Relaxed structures: BaO2

One point defect at a time was put into BaO2: O vacancy (site 2 of 2); Ba vacancy (site 1 of 2); Ba vacancy (site 2 of 2). The perfect cell has 24 atoms. Its lattice was held, and the atoms relaxed.

BaO2 (Cmce), relaxed in r2SCAN:
{"group": "Cmce", "cell": {"a": 13.581, "b": 8.139, "c": 7.658}, "sites": [["Ba", "8d", 0.2298, 0, 0], ["Ba", "8f", 0, 0.1848, 0.3581], ["O", "16g", 0.1157, 0.0821, 0.7002], ["O", "16g", 0.1392, 0.239, 0.6113]]}

BaO2 (Cmce), relaxed in PBEsol:
{"group": "Cmce", "cell": {"a": 13.426, "b": 8.04, "c": 7.614}, "sites": [["Ba", "8d", 0.2292, 0, 0], ["Ba", "8f", 0, 0.1844, 0.3564], ["O", "16g", 0.1162, 0.082, 0.6998], ["O", "16g", 0.1389, 0.239, 0.6089]]}

BaO2 (Cmce), relaxed in r2SCAN+D3(BJ)-ATM:
{"group": "Cmce", "cell": {"a": 13.552, "b": 8.122, "c": 7.602}, "sites": [["Ba", "8d", 0.2297, 0, 0], ["Ba", "8f", 0, 0.1852, 0.3608], ["O", "16g", 0.1152, 0.0818, 0.7003], ["O", "16g", 0.1399, 0.2396, 0.6135]]}

A neutral O vacancy (site 2 of 2) in BaO2 (Cmce), 24-atom cell, relaxed in r2SCAN:
23
Lattice="0 0 7.6577 6.7905 -4.0695 0 6.7905 4.0695 0" pbc="T T T"
Ba 10.48 0.016 0.046
Ba 3.184 0 0.105
O 8.698 -1.972 0.846
O 4.923 -1.921 0.834
Ba 6.805 1.454 1.076
O 8.358 -0.706 1.531
O 5.159 -0.691 1.633
O 1.553 -0.778 2.346
O 11.986 -0.767 2.374
Ba 6.789 -2.604 2.758
O 4.855 1.994 2.984
O 8.654 2.006 3.025
Ba 9.844 -0.208 3.911
Ba 3.575 -0.086 3.946
O 8.517 -2.427 4.724
O 4.895 -2.214 4.737
Ba 6.732 2.515 4.868
O 12.047 0.589 5.414
O 5.22 0.655 6.153
O 8.341 0.725 6.194
Ba 6.862 -1.521 6.493
O 8.693 2.056 6.742
O 4.917 1.941 6.829

A neutral O vacancy (site 2 of 2) in BaO2 (Cmce), 24-atom cell, relaxed in PBEsol:
23
Lattice="0 0 7.6142 6.7131 -4.0199 0 6.7131 4.0199 0" pbc="T T T"
Ba 10.37 0.009 0.042
Ba 3.14 -0.007 0.103
O 4.866 -1.902 0.816
O 8.598 -1.945 0.823
Ba 6.735 1.431 1.083
O 8.277 -0.696 1.527
O 5.1 -0.684 1.614
O 1.551 -0.77 2.325
O 11.854 -0.761 2.373
Ba 6.716 -2.578 2.731
O 4.796 1.967 2.986
O 8.545 1.988 3.035
Ba 9.726 -0.195 3.884
Ba 3.542 -0.079 3.919
O 8.413 -2.391 4.674
O 4.845 -2.182 4.69
Ba 6.648 2.488 4.855
O 11.897 0.584 5.38
O 5.147 0.649 6.112
O 8.24 0.709 6.172
Ba 6.781 -1.498 6.441
O 8.591 2.028 6.717
O 4.869 1.913 6.814

A neutral O vacancy (site 2 of 2) in BaO2 (Cmce), 24-atom cell, relaxed in r2SCAN+D3(BJ)-ATM:
23
Lattice="0 0 7.6024 6.776 -4.0608 0 6.776 4.0608 0" pbc="T T T"
Ba 3.17 0.006 0.093
Ba 10.459 0.02 0.051
O 4.903 -1.917 0.838
O 8.685 -1.973 0.859
Ba 6.786 1.454 1.051
O 8.328 -0.703 1.524
O 5.149 -0.683 1.622
O 1.54 -0.776 2.331
O 11.96 -0.761 2.351
Ba 6.768 -2.598 2.753
O 4.84 1.989 2.951
O 8.65 1.992 2.983
Ba 9.821 -0.214 3.889
Ba 3.571 -0.089 3.917
O 8.504 -2.436 4.712
O 4.877 -2.204 4.718
Ba 6.729 2.512 4.816
O 12.032 0.585 5.374
O 5.222 0.655 6.111
O 8.322 0.72 6.144
Ba 6.847 -1.52 6.467
O 8.682 2.052 6.681
O 4.895 1.946 6.76

A neutral Ba vacancy (site 1 of 2) in BaO2 (Cmce), 24-atom cell, spin-polarized, relaxed in r2SCAN:
23
Lattice="0 0 7.6577 6.7905 -4.0695 0 6.7905 4.0695 0" pbc="T T T"
Ba 10.367 0 0
O 8.624 -1.853 0.917
O 5.025 -2.02 0.97
Ba 6.785 1.577 1.085
O 5.36 -0.791 1.468
O 8.223 -0.619 1.542
O 11.922 -0.672 2.229
O 1.419 -0.754 2.512
Ba 6.903 -2.628 2.817
O 8.748 2.041 2.982
O 4.953 2.132 2.991
Ba 3.62 0 3.829
Ba 9.947 0 3.829
O 4.953 -2.132 4.667
O 8.748 -2.041 4.676
Ba 6.903 2.628 4.841
O 1.419 0.754 5.146
O 11.922 0.672 5.429
O 8.223 0.619 6.115
O 5.36 0.791 6.19
Ba 6.785 -1.577 6.573
O 8.624 1.853 6.741
O 5.025 2.02 6.688

A neutral Ba vacancy (site 1 of 2) in BaO2 (Cmce), 24-atom cell, spin-polarized, relaxed in PBEsol:
23
Lattice="0 0 7.6142 6.7131 -4.0199 0 6.7131 4.0199 0" pbc="T T T"
Ba 10.302 0 0
O 4.99 -2.049 0.938
O 8.515 -1.819 0.888
Ba 6.668 1.519 1.076
O 5.299 -0.799 1.466
O 8.196 -0.599 1.542
O 11.792 -0.681 2.252
O 1.392 -0.749 2.499
Ba 6.802 -2.594 2.774
O 8.626 2.017 2.982
O 4.885 2.09 2.995
Ba 3.588 0 3.807
Ba 9.818 0 3.807
O 4.885 -2.09 4.619
O 8.626 -2.017 4.633
Ba 6.802 2.594 4.841
O 1.392 0.749 5.115
O 11.792 0.681 5.362
O 8.196 0.599 6.072
O 5.299 0.799 6.148
Ba 6.668 -1.519 6.538
O 8.515 1.819 6.726
O 4.99 2.049 6.677

A neutral Ba vacancy (site 1 of 2) in BaO2 (Cmce), 24-atom cell, spin-polarized, relaxed in r2SCAN+D3(BJ)-ATM:
23
Lattice="0 0 7.6024 6.776 -4.0608 0 6.776 4.0608 0" pbc="T T T"
Ba 10.346 0 0
O 8.622 -1.856 0.928
O 4.99 -2.006 0.98
Ba 6.776 1.578 1.057
O 5.341 -0.778 1.463
O 8.199 -0.617 1.532
O 11.909 -0.664 2.214
O 1.423 -0.745 2.476
Ba 6.887 -2.618 2.809
O 8.733 2.038 2.942
O 4.937 2.125 2.956
Ba 3.617 0 3.801
Ba 9.921 0 3.801
O 4.937 -2.125 4.647
O 8.733 -2.038 4.66
Ba 6.887 2.618 4.793
O 1.423 0.745 5.126
O 11.909 0.664 5.388
O 8.199 0.617 6.07
O 5.341 0.778 6.139
Ba 6.776 -1.578 6.546
O 4.99 2.006 6.623
O 8.622 1.856 6.675

A neutral Ba vacancy (site 2 of 2) in BaO2 (Cmce), 24-atom cell, spin-polarized, relaxed in r2SCAN:
23
Lattice="0 0 7.6577 6.7905 -4.0695 0 6.7905 4.0695 0" pbc="T T T"
O 4.831 -1.829 0.871
O 8.75 -1.829 0.871
Ba 6.79 1.605 1.018
O 5.293 -0.628 1.412
O 8.288 -0.628 1.412
O 1.663 -0.775 2.276
O 11.918 -0.775 2.276
O 4.812 2.005 2.905
O 8.769 2.005 2.905
Ba 3.709 -0.136 3.793
Ba 9.872 -0.136 3.793
Ba 6.79 2.67 4.694
O 4.656 -2.204 5.072
O 8.925 -2.204 5.072
O 1.603 0.615 5.473
O 11.978 0.615 5.473
O 5.224 0.719 6.079
O 8.357 0.719 6.079
Ba 6.79 -1.479 6.624
O 4.944 2.002 6.733
O 8.637 2.002 6.733
Ba 3.106 0.117 7.626
Ba 10.475 0.117 7.626

A neutral Ba vacancy (site 2 of 2) in BaO2 (Cmce), 24-atom cell, spin-polarized, relaxed in PBEsol:
23
Lattice="0 0 7.6142 6.7131 -4.0199 0 6.7131 4.0199 0" pbc="T T T"
O 4.743 -1.795 0.788
O 8.683 -1.795 0.788
Ba 6.713 1.523 1.049
O 5.147 -0.6 1.405
O 8.279 -0.6 1.405
O 1.629 -0.765 2.272
O 11.797 -0.765 2.272
O 4.771 1.993 2.914
O 8.655 1.993 2.914
Ba 3.676 -0.13 3.78
Ba 9.75 -0.13 3.78
Ba 6.713 2.684 4.681
O 4.597 -2.154 5.032
O 8.829 -2.154 5.032
O 1.618 0.593 5.422
O 11.809 0.593 5.422
O 5.202 0.709 6.069
O 8.224 0.709 6.069
Ba 6.713 -1.5 6.586
O 4.938 1.969 6.707
O 8.488 1.969 6.707
Ba 3.052 0.095 7.588
Ba 10.374 0.095 7.588

A neutral Ba vacancy (site 2 of 2) in BaO2 (Cmce), 24-atom cell, spin-polarized, relaxed in r2SCAN+D3(BJ)-ATM:
23
Lattice="0 0 7.6024 6.776 -4.0608 0 6.776 4.0608 0" pbc="T T T"
O 4.824 -1.833 0.892
O 8.728 -1.833 0.892
Ba 6.776 1.605 0.987
O 5.297 -0.629 1.411
O 8.255 -0.629 1.411
O 1.652 -0.766 2.256
O 11.9 -0.766 2.256
O 4.794 1.999 2.864
O 8.758 1.999 2.864
Ba 3.706 -0.137 3.765
Ba 9.846 -0.137 3.765
Ba 6.776 2.668 4.637
O 4.634 -2.201 5.053
O 8.917 -2.201 5.053
O 1.591 0.613 5.433
O 11.961 0.613 5.433
O 5.219 0.716 6.036
O 8.333 0.716 6.036
Ba 6.776 -1.483 6.586
O 4.923 2.005 6.669
O 8.629 2.005 6.669
Ba 3.1 0.118 7.575
Ba 10.452 0.118 7.575
